Relaxed structures: Pb2HfRuO6

In Pb2HfRuO6, every Pb atom was replaced by Ge or Sn. Each began in the structure of Pb2HfRuO6, and the atoms and the lattice relaxed within its symmetry.

Pb2HfRuO6 (Fm-3m), spin-polarized, unstable to distortion according to a learned potential, relaxed in PBE (VASP):
{"group": "Fm-3m", "cell": {"a": 8.104}, "sites": [["Hf", "4a", 0, 0, 0], ["O", "24e", 0, 0, 0.255], ["Pb", "8c", 0.25, 0.25, 0.25], ["Ru", "4b", 0, 0, 0.5]]}

Pb2HfRuO6 (Fm-3m), spin-polarized, unstable to distortion according to a learned potential, relaxed in SCAN (VASP) (doubtful):
{"group": "Fm-3m", "cell": {"a": 8.015}, "sites": [["Hf", "4a", 0, 0, 0], ["O", "24e", 0, 0, 0.2547], ["Pb", "8c", 0.25, 0.25, 0.25], ["Ru", "4b", 0, 0, 0.5]]}

Sn2HfRuO6 (Fm-3m), spin-polarized, unstable to distortion according to a learned potential, relaxed in PBE (VASP):
{"group": "Fm-3m", "cell": {"a": 8.077}, "sites": [["Hf", "4a", 0, 0, 0], ["O", "24e", 0, 0, 0.2553], ["Ru", "4b", 0, 0, 0.5], ["Sn", "8c", 0.25, 0.25, 0.25]]}

Sn2HfRuO6 (Fm-3m), spin-polarized, unstable to distortion according to a learned potential, relaxed in SCAN (VASP) (doubtful):
{"group": "Fm-3m", "cell": {"a": 7.994}, "sites": [["Hf", "4a", 0, 0, 0], ["O", "24e", 0, 0, 0.255], ["Ru", "4b", 0, 0, 0.5], ["Sn", "8c", 0.25, 0.25, 0.25]]}

Sn2HfRuO6 (Fm-3m), held on the lattice of Pb2HfRuO6, relaxed in PBEsol (GPAW):
{"group": "Fm-3m", "cell": {"a": 8.035}, "sites": [["Hf", "4a", 0, 0, 0], ["O", "24e", 0, 0, 0.2571], ["Ru", "4b", 0, 0, 0.5], ["Sn", "8c", 0.25, 0.25, 0.25]]}

Sn2HfRuO6 (Fm-3m), held on the lattice of Pb2HfRuO6, relaxed in PBE (VASP):
{"group": "Fm-3m", "cell": {"a": 8.103}, "sites": [["Hf", "4a", 0, 0, 0], ["O", "24e", 0, 0, 0.2556], ["Ru", "4b", 0, 0, 0.5], ["Sn", "8c", 0.25, 0.25, 0.25]]}
